Relaxed structures: CdSnAsSb

One point defect at a time was put into CdSnAsSb: Cd-on-Sb antisite; Sb interstitial. The perfect cell has 32 atoms. Its lattice was held, and the atoms relaxed.

A neutral Cd-on-Sb antisite in CdSnAsSb (I212121), 32-atom cell, relaxed in r2SCAN:
32
Lattice="-6.3174 -6.3866 0 -6.3174 6.3866 0 -6.3174 0 -12.522" pbc="T T T"
As -14.242 -0.021 -12.469
As -11.106 3.059 -12.49
Cd -12.42 -1.556 -11.203
Cd -12.671 4.786 -11.153
Sn -9.337 1.643 -11.076
Sn -15.802 1.559 -10.997
Cd -13.989 -3.193 -9.392
Sb -11.073 0.089 -9.399
Sb -14.186 3.193 -9.392
Sb -11.073 6.298 -9.384
Sn -9.485 -1.559 -7.786
Sn -9.337 4.743 -7.707
Cd -12.671 1.6 -7.63
Cd -6.102 1.556 -7.58
As -7.925 0.021 -6.314
As -11.106 3.327 -6.293
As -11.052 -3.036 -6.221
As -14.273 0.035 -6.174
Cd -9.578 1.626 -4.919
Cd -9.519 -4.706 -4.758
Sn -6.365 -1.554 -4.794
Sn -12.694 -1.541 -4.741
Sb -7.957 3.122 -3.183
Sb -7.957 -3.122 -3.078
Sb -11.004 0 -3.131
Sb -4.736 0 -3.131
Sn -6.376 -4.845 -1.52
Cd -3.201 -1.68 -1.503
Sn -6.365 1.554 -1.467
Cd -9.578 -1.626 -1.342
As -1.638 -0.035 -0.087
As -4.735 -3.351 -0.04

A neutral Cd-on-Sb antisite in CdSnAsSb (I212121), 32-atom cell, relaxed in PBEsol:
32
Lattice="-6.2683 -6.3368 0 -6.2683 6.3368 0 -6.2683 0 -12.4824" pbc="T T T"
As -14.139 -0.039 -12.433
As -11.016 3.049 -12.44
Cd -12.335 -1.531 -11.169
Cd -12.568 4.757 -11.123
Sn -15.678 1.549 -10.954
Sn -9.244 1.646 -11.027
Cd -13.827 -3.168 -9.362
Sb -10.997 0.098 -9.372
Sb -14.044 3.168 -9.362
Sb -10.997 6.239 -9.352
Sn -9.409 -1.549 -7.769
Sn -9.244 4.691 -7.696
Cd -6.067 1.531 -7.554
Cd -12.568 1.58 -7.601
As -7.87 0.039 -6.291
As -11.016 3.287 -6.284
As -10.976 -3.026 -6.209
As -14.17 0.054 -6.158
Cd -9.51 1.616 -4.908
Cd -9.458 -4.661 -4.754
Sn -6.317 -1.539 -4.779
Sn -12.602 -1.526 -4.722
Sb -7.918 3.095 -3.169
Sb -7.918 -3.095 -3.072
Sb -10.895 0 -3.121
Sb -4.678 0 -3.121
Sn -6.334 -4.811 -1.52
Cd -3.19 -1.675 -1.488
Sn -6.317 1.539 -1.462
Cd -9.51 -1.616 -1.333
As -1.634 -0.054 -0.084
As -4.707 -3.311 -0.032

A neutral Sb interstitial in CdSnAsSb (I212121), 32-atom cell, relaxed in r2SCAN:
33
Lattice="-6.3174 -6.3866 0 -6.3174 6.3866 0 -6.3174 0 -12.522" pbc="T T T"
As -7.957 0.149 -12.456
Cd -13.072 -1.957 -11.582
Sn -8.917 2.466 -11.478
Cd -12.804 4.75 -11.122
Sn -15.88 1.652 -11.022
Sb -11.182 -0.404 -9.532
Sb -10.832 6.023 -9.543
Sb -14.203 3.114 -9.301
Sb -9.36 1.746 -8.815
Sb -12.892 -2.889 -8.595
Cd -6.636 0.588 -8.068
Cd -12.641 1.319 -7.759
Sn -9.234 4.603 -7.67
Sn -9.616 -1.787 -7.613
As -11.196 3.257 -6.377
As -11.455 -3.211 -6.293
As -8.064 -0.265 -6.071
As -14.347 0.045 -6.149
Cd -9.553 1.733 -4.975
Cd -9.736 -4.886 -4.747
Sn -6.453 -1.827 -4.681
Sn -12.801 -1.513 -4.706
Sb -11.011 0.052 -3.286
Sb -4.918 -0.114 -3.083
Sb -8.09 3.243 -3.106
Sb -8.153 -3.288 -3.035
Sn -6.37 -4.926 -1.574
Sn -6.429 1.63 -1.521
Cd -9.646 -1.489 -1.447
Cd -3.196 -1.478 -1.341
As -4.774 -3.317 -0.14
As -4.906 3.224 -0.094
As -8.029 0.145 -0.04

A neutral Sb interstitial in CdSnAsSb (I212121), 32-atom cell, relaxed in PBEsol:
33
Lattice="-6.2683 -6.3368 0 -6.2683 6.3368 0 -6.2683 0 -12.4824" pbc="T T T"
As -7.953 0.199 -12.361
Cd -13.076 -1.901 -11.534
Sn -8.941 2.499 -11.342
Cd -12.814 4.742 -11.052
Sn -15.795 1.693 -10.965
Sb -10.971 -0.504 -9.62
Sb -10.707 5.904 -9.571
Sb -14.051 3.049 -9.224
Sb -12.756 -2.953 -8.665
Sb -9.268 1.662 -8.671
Cd -6.478 0.502 -7.984
Cd -12.419 1.215 -7.845
Sn -9.062 4.591 -7.667
Sn -9.532 -1.817 -7.55
As -11.094 3.241 -6.451
As -11.399 -3.256 -6.283
As -14.143 0.097 -6.165
As -8.009 -0.239 -6.027
Cd -9.505 1.759 -4.981
Cd -9.65 -4.858 -4.78
Sn -6.415 -1.861 -4.668
Sn -12.681 -1.512 -4.686
Sb -10.904 0.076 -3.263
Sb -4.867 -0.122 -3.104
Sb -8.079 3.249 -3.09
Sb -8.15 -3.272 -3.005
Sn -6.343 -4.872 -1.546
Sn -6.374 1.641 -1.549
Cd -9.573 -1.455 -1.412
Cd -3.187 -1.426 -1.304
As -4.793 -3.211 -0.113
As -4.932 3.277 -0.074
As -7.993 0.199 -0.047
